Relaxed structures: HfTiO4

A uniaxial stress strained HfTiO4 along [010]. Positive strain is tensile. Indices refer to the conventional cell of the ordered crystal (Pmmm). On the tetragonal axes of the simpler crystal in which Ti and Hf aren't told apart, [010] is of the type <110>. The atoms and the rest of the lattice relaxed, so that the only stress is the imposed one.

HfTiO4 (Pmmm), unstable to distortion according to a learned potential, relaxed in rSCAN (VASP):
{"group": "Pmmm", "cell": {"a": 3.095, "b": 6.64, "c": 6.675}, "sites": [["Hf", "1e", 0, 0.5, 0], ["Hf", "1h", 0.5, 0.5, 0.5], ["O", "2o", 0.5, 0.2952, 0], ["O", "2p", 0.5, 0.1865, 0.5], ["O", "2q", 0, 0, 0.1942], ["O", "2r", 0, 0.5, 0.3036], ["Ti", "1b", 0.5, 0, 0], ["Ti", "1c", 0, 0, 0.5]]}

HfTiO4 (Pmmm), -1.5% uniaxial strain along [010], relaxed in r2SCAN (VASP):
{"group": "Pmmm", "cell": {"a": 3.115, "b": 6.55, "c": 6.677}, "sites": [["Hf", "1e", 0, 0.5, 0], ["Hf", "1h", 0.5, 0.5, 0.5], ["O", "2o", 0.5, 0.2956, 0], ["O", "2p", 0.5, 0.1861, 0.5], ["O", "2q", 0, 0, 0.1946], ["O", "2r", 0, 0.5, 0.3036], ["Ti", "1b", 0.5, 0, 0], ["Ti", "1c", 0, 0, 0.5]]}

HfTiO4 (Pmmm), -1.5% uniaxial strain along [010], relaxed in PBE (VASP):
{"group": "Pmmm", "cell": {"a": 3.13, "b": 6.608, "c": 6.739}, "sites": [["Hf", "1e", 0, 0.5, 0], ["Hf", "1h", 0.5, 0.5, 0.5], ["O", "2o", 0.5, 0.2956, 0], ["O", "2p", 0.5, 0.1858, 0.5], ["O", "2q", 0, 0, 0.1942], ["O", "2r", 0, 0.5, 0.3037], ["Ti", "1b", 0.5, 0, 0], ["Ti", "1c", 0, 0, 0.5]]}

HfTiO4 (Pmmm), -1.5% uniaxial strain along [010], relaxed in rSCAN (VASP):
{"group": "Pmmm", "cell": {"a": 3.112, "b": 6.541, "c": 6.667}, "sites": [["Hf", "1e", 0, 0.5, 0], ["Hf", "1h", 0.5, 0.5, 0.5], ["O", "2o", 0.5, 0.2955, 0], ["O", "2p", 0.5, 0.186, 0.5], ["O", "2q", 0, 0, 0.1945], ["O", "2r", 0, 0.5, 0.3037], ["Ti", "1b", 0.5, 0, 0], ["Ti", "1c", 0, 0, 0.5]]}

HfTiO4 (Pmmm), -0.75% uniaxial strain along [010], relaxed in r2SCAN (VASP):
{"group": "Pmmm", "cell": {"a": 3.106, "b": 6.6, "c": 6.681}, "sites": [["Hf", "1e", 0, 0.5, 0], ["Hf", "1h", 0.5, 0.5, 0.5], ["O", "2o", 0.5, 0.2955, 0], ["O", "2p", 0.5, 0.1863, 0.5], ["O", "2q", 0, 0, 0.1944], ["O", "2r", 0, 0.5, 0.3036], ["Ti", "1b", 0.5, 0, 0], ["Ti", "1c", 0, 0, 0.5]]}

HfTiO4 (Pmmm), -0.75% uniaxial strain along [010], relaxed in PBE (VASP):
{"group": "Pmmm", "cell": {"a": 3.121, "b": 6.658, "c": 6.743}, "sites": [["Hf", "1e", 0, 0.5, 0], ["Hf", "1h", 0.5, 0.5, 0.5], ["O", "2o", 0.5, 0.2955, 0], ["O", "2p", 0.5, 0.186, 0.5], ["O", "2q", 0, 0, 0.194], ["O", "2r", 0, 0.5, 0.3036], ["Ti", "1b", 0.5, 0, 0], ["Ti", "1c", 0, 0, 0.5]]}

HfTiO4 (Pmmm), -0.75% uniaxial strain along [010], relaxed in rSCAN (VASP):
{"group": "Pmmm", "cell": {"a": 3.103, "b": 6.59, "c": 6.671}, "sites": [["Hf", "1e", 0, 0.5, 0], ["Hf", "1h", 0.5, 0.5, 0.5], ["O", "2o", 0.5, 0.2953, 0], ["O", "2p", 0.5, 0.1863, 0.5], ["O", "2q", 0, 0, 0.1944], ["O", "2r", 0, 0.5, 0.3036], ["Ti", "1b", 0.5, 0, 0], ["Ti", "1c", 0, 0, 0.5]]}

HfTiO4 (Pmmm), +0.75% uniaxial strain along [010], relaxed in r2SCAN (VASP):
{"group": "Pmmm", "cell": {"a": 3.09, "b": 6.689, "c": 6.699}, "sites": [["Hf", "1c", 0, 0, 0.5], ["Hf", "1h", 0.5, 0.5, 0.5], ["O", "2m", 0, 0.194, 0], ["O", "2n", 0, 0.3036, 0.5], ["O", "2s", 0.5, 0, 0.2954], ["O", "2t", 0.5, 0.5, 0.1866], ["Ti", "1b", 0.5, 0, 0], ["Ti", "1e", 0, 0.5, 0]]}

HfTiO4 (Pmmm), +0.75% uniaxial strain along [010], relaxed in PBE (VASP):
{"group": "Pmmm", "cell": {"a": 3.105, "b": 6.752, "c": 6.759}, "sites": [["Hf", "1c", 0, 0, 0.5], ["Hf", "1h", 0.5, 0.5, 0.5], ["O", "2m", 0, 0.1935, 0], ["O", "2n", 0, 0.3037, 0.5], ["O", "2s", 0.5, 0, 0.2956], ["O", "2t", 0.5, 0.5, 0.1862], ["Ti", "1b", 0.5, 0, 0], ["Ti", "1e", 0, 0.5, 0]]}

HfTiO4 (Pmmm), +0.75% uniaxial strain along [010], relaxed in rSCAN (VASP):
{"group": "Pmmm", "cell": {"a": 3.087, "b": 6.679, "c": 6.69}, "sites": [["Hf", "1c", 0, 0, 0.5], ["Hf", "1h", 0.5, 0.5, 0.5], ["O", "2m", 0, 0.1939, 0], ["O", "2n", 0, 0.3036, 0.5], ["O", "2s", 0.5, 0, 0.2953], ["O", "2t", 0.5, 0.5, 0.1866], ["Ti", "1b", 0.5, 0, 0], ["Ti", "1e", 0, 0.5, 0]]}

HfTiO4 (Pmmm), +1.5% uniaxial strain along [010], relaxed in r2SCAN (VASP):
{"group": "Pmmm", "cell": {"a": 3.083, "b": 6.692, "c": 6.749}, "sites": [["Hf", "1c", 0, 0, 0.5], ["Hf", "1h", 0.5, 0.5, 0.5], ["O", "2m", 0, 0.1938, 0], ["O", "2n", 0, 0.3036, 0.5], ["O", "2s", 0.5, 0, 0.2955], ["O", "2t", 0.5, 0.5, 0.1867], ["Ti", "1b", 0.5, 0, 0], ["Ti", "1e", 0, 0.5, 0]]}

HfTiO4 (Pmmm), +1.5% uniaxial strain along [010], relaxed in PBE (VASP):
{"group": "Pmmm", "cell": {"a": 3.098, "b": 6.756, "c": 6.809}, "sites": [["Hf", "1c", 0, 0, 0.5], ["Hf", "1h", 0.5, 0.5, 0.5], ["O", "2m", 0, 0.1932, 0], ["O", "2n", 0, 0.3038, 0.5], ["O", "2s", 0.5, 0, 0.2958], ["O", "2t", 0.5, 0.5, 0.1862], ["Ti", "1b", 0.5, 0, 0], ["Ti", "1e", 0, 0.5, 0]]}

HfTiO4 (Pmmm), +1.5% uniaxial strain along [010], relaxed in rSCAN (VASP):
{"group": "Pmmm", "cell": {"a": 3.08, "b": 6.682, "c": 6.74}, "sites": [["Hf", "1c", 0, 0, 0.5], ["Hf", "1h", 0.5, 0.5, 0.5], ["O", "2m", 0, 0.1937, 0], ["O", "2n", 0, 0.3036, 0.5], ["O", "2s", 0.5, 0, 0.2954], ["O", "2t", 0.5, 0.5, 0.1866], ["Ti", "1b", 0.5, 0, 0], ["Ti", "1e", 0, 0.5, 0]]}

HfTiO4 (Pmmm), +1.5% uniaxial strain along [010], other dimensions held, relaxed in r2SCAN (VASP):
{"group": "Pmmm", "cell": {"a": 3.098, "b": 6.685, "c": 6.749}, "sites": [["Hf", "1c", 0, 0, 0.5], ["Hf", "1h", 0.5, 0.5, 0.5], ["O", "2m", 0, 0.1936, 0], ["O", "2n", 0, 0.304, 0.5], ["O", "2s", 0.5, 0, 0.2958], ["O", "2t", 0.5, 0.5, 0.1865], ["Ti", "1b", 0.5, 0, 0], ["Ti", "1e", 0, 0.5, 0]]}

HfTiO4 (Pmmm), +1.5% uniaxial strain along [010], other dimensions held, relaxed in PBE (VASP):
{"group": "Pmmm", "cell": {"a": 3.113, "b": 6.747, "c": 6.809}, "sites": [["Hf", "1c", 0, 0, 0.5], ["Hf", "1h", 0.5, 0.5, 0.5], ["O", "2m", 0, 0.1931, 0], ["O", "2n", 0, 0.3041, 0.5], ["O", "2s", 0.5, 0, 0.296], ["O", "2t", 0.5, 0.5, 0.1861], ["Ti", "1b", 0.5, 0, 0], ["Ti", "1e", 0, 0.5, 0]]}

HfTiO4 (Pmmm), +1.5% uniaxial strain along [010], other dimensions held, relaxed in rSCAN (VASP):
{"group": "Pmmm", "cell": {"a": 3.095, "b": 6.675, "c": 6.74}, "sites": [["Hf", "1c", 0, 0, 0.5], ["Hf", "1h", 0.5, 0.5, 0.5], ["O", "2m", 0, 0.1936, 0], ["O", "2n", 0, 0.3039, 0.5], ["O", "2s", 0.5, 0, 0.2957], ["O", "2t", 0.5, 0.5, 0.1865], ["Ti", "1b", 0.5, 0, 0], ["Ti", "1e", 0, 0.5, 0]]}
